Relaxed structures: Nb3Pt

A uniaxial stress strained Nb3Pt along [110]. Positive strain is tensile. The atoms and the rest of the lattice relaxed, so that the only stress is the imposed one.

Nb3Pt (Pm-3n), -2% uniaxial strain along [110], relaxed in PBEsol (VASP):
{"group": "Cccm", "cell": {"a": 7.105, "b": 7.332, "c": 5.141}, "sites": [["Nb", "4b", 0, 0.5, 0.25], ["Nb", "8l", 0.1262, 0.1241, 0.5], ["Pt", "4e", 0.25, 0.25, 0]]}

Nb3Pt (Pm-3n), -1% uniaxial strain along [110], relaxed in PBEsol (VASP):
{"group": "Cccm", "cell": {"a": 7.178, "b": 7.291, "c": 5.134}, "sites": [["Nb", "4b", 0, 0.5, 0.25], ["Nb", "8l", 0.1256, 0.1245, 0.5], ["Pt", "4e", 0.25, 0.25, 0]]}

Nb3Pt (Pm-3n), +1% uniaxial strain along [110], relaxed in PBEsol (VASP):
{"group": "Cccm", "cell": {"a": 7.211, "b": 7.323, "c": 5.12}, "sites": [["Nb", "4b", 0, 0.5, 0.25], ["Nb", "8l", 0.1255, 0.1244, 0.5], ["Pt", "4e", 0.25, 0.25, 0]]}

Nb3Pt (Pm-3n), +2% uniaxial strain along [110], relaxed in PBEsol (VASP):
{"group": "Cccm", "cell": {"a": 7.173, "b": 7.395, "c": 5.113}, "sites": [["Nb", "4b", 0, 0.5, 0.25], ["Nb", "8l", 0.1259, 0.1239, 0.5], ["Pt", "4e", 0.25, 0.25, 0]]}

Nb3Pt (Pm-3n), +2% uniaxial strain along [110], other dimensions held, relaxed in PBEsol (VASP):
{"group": "Cccm", "cell": {"a": 7.25, "b": 7.395, "c": 5.127}, "sites": [["Nb", "4b", 0, 0.5, 0.25], ["Nb", "8l", 0.1255, 0.1242, 0.5], ["Pt", "4e", 0.25, 0.25, 0]]}
